Relaxed structures: MoOBr4

One point defect at a time was put into MoOBr4: O vacancy; Br vacancy; Br interstitial. The perfect cell has 30 atoms. Its lattice was held, and the atoms relaxed.

A neutral O vacancy in MoOBr4 (I4), 30-atom cell, spin-polarized, relaxed in r2SCAN+rVV10:
{"group": "I4", "cell": {"a": 8.884, "c": 19.659}, "sites": [["Br", "8c", 0.0728, 0.7339, 0.7877], ["Br", "8c", 0.0728, 0.7339, 0.3857], ["Br", "8c", 0.0737, 0.7421, 0.1804], ["Br", "8c", 0.0737, 0.7421, 0.993], ["Br", "8c", 0.0743, 0.7305, 0.5867], ["Mo", "2a", 0, 0, 0.2056], ["Mo", "2a", 0, 0, 0.3998], ["Mo", "2a", 0, 0, 0.5867], ["Mo", "2a", 0, 0, 0.7736], ["Mo", "2a", 0, 0, 0.9678], ["O", "2a", 0, 0, 0.2916], ["O", "2a", 0, 0, 0.4885], ["O", "2a", 0, 0, 0.6849], ["O", "2a", 0, 0, 0.8818]]}

A neutral O vacancy in MoOBr4 (I4), 30-atom cell, spin-polarized, relaxed in rVV10:
{"group": "I4/m", "cell": {"a": 8.884, "c": 19.668}, "sites": [["Br", "8h", 0.0756, 0.7273, 0.5], ["Br", "16i", 0.0746, 0.729, 0.3002], ["Br", "16i", 0.0751, 0.7377, 0.0932], ["Mo", "2b", 0, 0, 0.5], ["Mo", "4e", 0, 0, 0.1177], ["Mo", "4e", 0, 0, 0.3115], ["O", "4e", 0, 0, 0.2051], ["O", "4e", 0, 0, 0.4022]]}

A neutral Br vacancy in MoOBr4 (I4), 30-atom cell, spin-polarized, relaxed in r2SCAN+rVV10:
29
Lattice="0 8.8837 0 8.8837 0 0 -4.4419 -4.4419 -9.8295" pbc="T T T"
O 0.102 -0.007 -9.618
Br 2.007 -3.848 -9.549
Br 3.816 2.062 -9.527
Br -2.112 3.868 -9.487
Br -3.896 -2.064 -9.437
Mo 0.012 0.003 -7.882
Br -0.655 -2.34 -7.579
Br -2.335 0.661 -7.612
O 4.374 4.435 -7.601
Br 2.345 -0.66 -7.482
Br 0.665 2.348 -7.549
Mo 4.446 4.432 -5.905
O -0.039 -0.007 -5.683
Br -2.078 3.777 -5.639
Br 5.109 -2.111 -5.546
Br 3.806 2.092 -5.515
Br 2.134 5.082 -5.393
Mo -0.032 -0.002 -3.975
Br 0.613 2.368 -3.697
Br 2.333 -0.622 -3.632
Br 6.484 0.626 -3.619
O 4.674 4.396 -3.597
Br -0.651 6.516 -3.622
Mo 4.839 4.351 -1.902
O -0.024 0.028 -1.743
Br 3.491 2.406 -1.587
Br 7.037 3.677 -1.623
Br 4.824 6.716 -1.589
Mo 8.839 -0.001 -0.042

A neutral Br vacancy in MoOBr4 (I4), 30-atom cell, spin-polarized, relaxed in rVV10:
29
Lattice="0 8.8841 0 8.8841 0 0 -4.4421 -4.4421 -9.834" pbc="T T T"
Br 1.986 -3.835 -9.554
O 0.044 0.004 -9.637
Br -3.86 -2.026 -9.454
Br 3.814 2.022 -9.535
Br -2.066 3.837 -9.484
Mo -0.017 0.01 -7.863
Br -0.686 -2.377 -7.575
Br -2.397 0.685 -7.583
Br 0.67 2.391 -7.555
O 4.383 4.44 -7.615
Br 2.366 -0.673 -7.522
Mo 4.433 4.44 -5.884
O -0.032 -0.003 -5.691
Br 5.111 -2.062 -5.553
Br -2.051 3.768 -5.621
Br 3.777 2.055 -5.531
Br 2.073 5.104 -5.432
Mo -0.02 -0.002 -3.948
Br 0.653 2.402 -3.693
Br 2.381 -0.652 -3.642
Br 6.461 0.642 -3.618
O 4.621 4.409 -3.613
Br -0.656 6.481 -3.629
Mo 4.811 4.355 -1.886
O -0.008 0.023 -1.746
Br 3.538 2.296 -1.593
Br 7.056 3.68 -1.644
Br 4.895 6.772 -1.591
Mo 8.853 -0.003 -0.011

A neutral Br interstitial in MoOBr4 (I4), 30-atom cell, spin-polarized, relaxed in r2SCAN+rVV10:
31
Lattice="0 8.8837 0 8.8837 0 0 -4.4419 -4.4419 -9.8295" pbc="T T T"
Br -3.732 -2.136 -9.586
O 0.07 0.189 -9.552
Br 2.208 -3.856 -9.507
Br 3.855 2.059 -9.542
Br -2.033 3.728 -9.376
Mo 0.017 0.093 -7.847
O 4.507 4.448 -7.653
Br 2.348 -0.644 -7.583
Br -2.369 0.661 -7.625
Br -0.63 -2.284 -7.449
Br 0.673 2.398 -7.41
Mo 4.475 4.4 -5.954
Br 3.823 2.041 -5.78
O -0.188 0.032 -5.659
Br 5.093 -2.131 -5.589
Br -2.069 3.753 -5.575
Br 2.103 4.985 -5.62
Br 2.226 -1.03 -4.081
Mo -0.24 -0.005 -3.957
O 4.472 4.351 -3.668
Br 6.416 0.744 -3.565
Br 0.652 2.255 -3.641
Br -0.767 6.512 -3.611
Br 3.278 0.624 -2.632
Mo 4.55 4.561 -1.978
O 0.108 -0.082 -1.783
Br 6.905 3.869 -1.659
Br 5.173 6.865 -1.739
Br 2.15 5.033 -1.638
Br 4.075 2.24 -0.951
Mo 0.105 8.834 -0.061

A neutral Br interstitial in MoOBr4 (I4), 30-atom cell, spin-polarized, relaxed in rVV10:
31
Lattice="0 8.8841 0 8.8841 0 0 -4.4421 -4.4421 -9.834" pbc="T T T"
Br -3.739 -2.084 -9.583
O 0.064 0.199 -9.565
Br 3.837 2.019 -9.554
Br 2.159 -3.84 -9.504
Br -1.997 3.721 -9.376
Mo 0.025 0.092 -7.826
O 4.508 4.445 -7.669
Br 2.397 -0.658 -7.616
Br -2.405 0.67 -7.618
Br -0.636 -2.328 -7.428
Br 0.692 2.44 -7.419
Mo 4.479 4.396 -5.935
Br 3.809 2.004 -5.791
O -0.168 0.035 -5.667
Br 5.117 -2.092 -5.613
Br -2.024 3.74 -5.575
Br 2.059 4.99 -5.638
Br 2.256 -1.107 -4.132
Mo -0.233 -0.004 -3.93
O 4.467 4.37 -3.676
Br 6.399 0.783 -3.595
Br 0.687 2.297 -3.638
Br -0.792 6.477 -3.624
Br 3.301 0.577 -2.654
Mo 4.537 4.576 -1.951
O 0.101 -0.077 -1.793
Br 6.92 3.827 -1.671
Br 5.213 6.893 -1.706
Br 2.103 5.072 -1.647
Br 4.017 2.238 -0.918
Mo 0.098 8.842 -0.033
